Trigonal CdHgZn2Se4 from first principles

CdHgZn2Se4 was modelled from CdHgZn2Te4 (R3m; itself made from ZnTe by substitution) by replacing Te by Se.

Our DFT code relaxed the cell in r2SCAN, with our DFT code's soft PAW datasets, plane waves to 500 eV, Gaussian smearing of 0.02 eV. That geometry also served for the hybrid HSE06 (our DFT code).

Computing times, on virtual CPUs of a shared AMD EPYC server
Method | k-points | One run
r2SCAN (our DFT code) | 7×7×7 | 1.7 min on 1 CPU
rSCAN (VASP) | 7×7×7 | not given
HISS (our DFT code) | 4×4×4 | 1.7 min on 2 CPUs
HSE06 (our DFT code) | 4×4×4 | 1.7 min on 2 CPUs
One run is the wall time to compute the 8-atom cell from scratch, at fixed geometry with those k-points, plus any analysis of its bands, orbitals and charges, which differs between methods.

Spin-orbit coupling is left out of the properties listed below, though the crystal holds Hg. For the thermal conductivity, force constants were fitted to randomly displaced supercells, with k-meshes of their own, for the phonons' Boltzmann equation with three-phonon, four-phonon and isotope scattering. The crystal is perfect, ordered and at its 0 K volume, and conduction and scattering by electrons are left out. With r2SCAN or PBEsol, half of about 90 measured crystals came within a fifth and nine in ten within a factor of 2, not counting the softest and most anharmonic, for which no value is given. Heat that tunnels between modes is added, by Wigner's formula. Where a gap was too narrow for Born charges, long-range dipole forces are left out, which in tests changed a value by up to about 10%. Where vibrations are sensitive to thermal motion, as here, PBEsol has typically come out a sixth too low. A random alloy can conduct several times less than an ordered one, and tens of times less if its masses differ widely. A learned potential lacks long-range dipole forces, and is typically 10 to 25% from DFT.

The crystal is trigonal (R3m). Its primitive cell in fractional coordinates:
a, b, c = 4.166, 4.166, 13.97 Å; α, β, γ = 98.58°, 98.58°, 60°
Zn 0.6278 0.6278 0.8833
Zn 0.3716 0.3716 0.1148
Cd 0.8789 0.8789 0.6367
Se 0.943 0.943 0.8291
Se 0.1873 0.1873 0.562
Se 0.4307 0.4307 0.2922
Se 0.6872 0.6872 0.0615
Hg 0.1235 0.1235 0.3704

Property | r2SCAN | HSE06
Band gap (eV) | 0.52 | 1.01
Formation energy (eV/atom) | −0.646 | n/a
Volume per atom (Å³) | 25.86 | n/a
Mean lattice thermal conductivity at 300 K (W/(m K)) | 1.38 | n/a

In r2SCAN the valence edge is mainly Se p; the conduction edge is mainly Zn s, Se s and Hg s. Local-orbital PBEsol in the program CP2K disagrees on the band gap, giving 0.00 eV. Rev-vdW-DF2 in the program VASP disagrees on the band gap, giving 0.00 eV.

At 0 K, r2SCAN finds no imaginary vibration at the zone centre.